Relaxed structures: Na2PtO2

Films of Na2PtO2 with (010) faces were cut to different thicknesses. Each has the bulk's composition, and bare surfaces. The in-plane lattice was held at the bulk's, and all atoms relaxed.

The (010) surface of Na2PtO2 (Immm), 4.6 Å film, relaxed in PBE (Quantum ESPRESSO):
10
Lattice="9.5944 0 0 0 3.174 0 0 0 15.3212" pbc="T T F"
Na 1.881 1.587 6.48
Na 7.714 1.587 6.48
O 3.485 0 6.643
O 6.11 0 6.643
Pt 4.797 1.587 6.723
Pt 0 0 8.598
O 1.313 1.587 8.679
O 8.282 1.587 8.679
Na 2.916 0 8.841
Na 6.678 0 8.841

The (010) surface of Na2PtO2 (Immm), 7.0 Å film, relaxed in PBE (Quantum ESPRESSO):
15
Lattice="9.5944 0 0 0 3.174 0 0 0 17.6424" pbc="T T F"
O 3.479 0 6.51
O 6.115 0 6.51
Na 1.888 1.587 6.548
Pt 4.797 1.587 6.514
Na 7.706 1.587 6.548
Pt 0 0 8.821
Na 3.242 0 8.821
Na 6.352 0 8.821
O 1.325 1.587 8.821
O 8.269 1.587 8.821
O 3.479 0 11.132
O 6.115 0 11.132
Na 1.888 1.587 11.094
Pt 4.797 1.587 11.129
Na 7.706 1.587 11.094

The (010) surface of Na2PtO2 (Immm), 9.3 Å film, relaxed in PBE (Quantum ESPRESSO):
20
Lattice="9.5944 0 0 0 3.174 0 0 0 19.9636" pbc="T T F"
Na 1.901 1.587 6.523
Na 7.693 1.587 6.523
O 3.479 0 6.558
O 6.116 0 6.558
Pt 4.797 1.587 6.58
Pt 0 0 8.705
O 1.324 1.587 8.759
O 8.27 1.587 8.759
Na 3.172 0 8.852
Na 6.423 0 8.852
Na 1.625 1.587 11.111
Na 7.969 1.587 11.111
O 3.473 0 11.205
O 6.122 0 11.205
Pt 4.797 1.587 11.259
Pt 0 0 13.383
Na 2.896 0 13.44
Na 6.699 0 13.44
O 1.319 1.587 13.406
O 8.276 1.587 13.406
